Relaxed structures: VTaC2

In VTaC2, a fraction x of the V atoms was replaced by W. Every composition used one cell of 12 atoms with 3 of these sites, and the atoms and the lattice relaxed.

WTaC2 (P-6), relaxed in PBEsol (VASP) (doubtful):
{"group": "P-6", "cell": {"a": 5.216, "c": 5.802}, "sites": [["C", "6l", 0.0646, 0.3298, 0.2543], ["Ta", "1c", "1/3", "2/3", 0], ["Ta", "2i", "2/3", "1/3", 0.2497], ["W", "1a", 0, 0, 0], ["W", "1b", 0, 0, 0.5], ["W", "1d", "1/3", "2/3", 0.5]]}
